Relaxed structures: Pb3HfTi2O9

In Pb3HfTi2O9, every Pb atom was replaced by Ge or Sr. Each began in the structure of Pb3HfTi2O9, and the atoms and the lattice relaxed within its symmetry.

Pb3HfTi2O9 (P4/mmm), unstable to distortion according to a learned potential, relaxed in PBE (VASP):
{"group": "P4/mmm", "cell": {"a": 4.051, "c": 12.023}, "sites": [["Hf", "1d", 0.5, 0.5, 0.5], ["O", "1c", 0.5, 0.5, 0], ["O", "2e", 0, 0.5, 0.5], ["O", "2h", 0.5, 0.5, 0.324], ["O", "4i", 0, 0.5, 0.1631], ["Pb", "1a", 0, 0, 0], ["Pb", "2g", 0, 0, 0.3224], ["Ti", "2h", 0.5, 0.5, 0.1634]]}
